Relaxed structures: Cu3PS4

In Cu3PS4, every Cu atom was replaced by Li, Ag or Au. Each began in the structure of Cu3PS4, and the atoms and the lattice relaxed within its symmetry.

Cu3PS4 (I-42m), relaxed in MS0 (VASP):
{"group": "I-42m", "cell": {"a": 5.18, "c": 10.211}, "sites": [["Cu", "2a", 0, 0, 0], ["Cu", "4d", 0, 0.5, 0.25], ["P", "2b", 0, 0, 0.5], ["S", "8i", 0.2307, 0.2307, 0.619]]}

Cu3PS4 (I-42m), relaxed in LDA (SIESTA):
{"group": "I-42m", "cell": {"a": 5.109, "c": 10.079}, "sites": [["Cu", "2a", 0, 0, 0], ["Cu", "4d", 0, 0.5, 0.25], ["P", "2b", 0, 0, 0.5], ["S", "8i", 0.237, 0.237, 0.6215]]}

Li3PS4 (I-42m), relaxed in MS0 (VASP):
{"group": "I-42m", "cell": {"a": 5.513, "c": 10.093}, "sites": [["Li", "2a", 0, 0, 0], ["Li", "4d", 0, 0.5, 0.25], ["P", "2b", 0, 0, 0.5], ["S", "8i", 0.2137, 0.2137, 0.6175]]}

Li3PS4 (I-42m), relaxed in LDA (SIESTA):
{"group": "I-42m", "cell": {"a": 5.494, "c": 9.807}, "sites": [["Li", "2a", 0, 0, 0], ["Li", "4d", 0, 0.5, 0.25], ["P", "2b", 0, 0, 0.5], ["S", "8i", 0.2175, 0.2175, 0.6208]]}

Ag3PS4 (I-42m), relaxed in MS0 (VASP):
{"group": "I-42m", "cell": {"a": 5.668, "c": 10.835}, "sites": [["Ag", "2a", 0, 0, 0], ["Ag", "4d", 0, 0.5, 0.25], ["P", "2b", 0, 0, 0.5], ["S", "8i", 0.2096, 0.2096, 0.6095]]}

Ag3PS4 (I-42m), relaxed in LDA (SIESTA):
{"group": "I-42m", "cell": {"a": 5.526, "c": 10.681}, "sites": [["Ag", "2a", 0, 0, 0], ["Ag", "4d", 0, 0.5, 0.25], ["P", "2b", 0, 0, 0.5], ["S", "8i", 0.2178, 0.2178, 0.6123]]}

Au3PS4 (I-42m), unstable to distortion according to a learned potential, relaxed in MS0 (VASP):
{"group": "I-42m", "cell": {"a": 5.539, "c": 10.795}, "sites": [["Au", "2a", 0, 0, 0], ["Au", "4d", 0, 0.5, 0.25], ["P", "2b", 0, 0, 0.5], ["S", "8i", 0.2173, 0.2173, 0.6111]]}

Au3PS4 (I-42m), unstable to distortion according to a learned potential, relaxed in LDA (SIESTA):
{"group": "I-42m", "cell": {"a": 5.487, "c": 10.667}, "sites": [["Au", "2a", 0, 0, 0], ["Au", "4d", 0, 0.5, 0.25], ["P", "2b", 0, 0, 0.5], ["S", "8i", 0.2225, 0.2225, 0.6132]]}
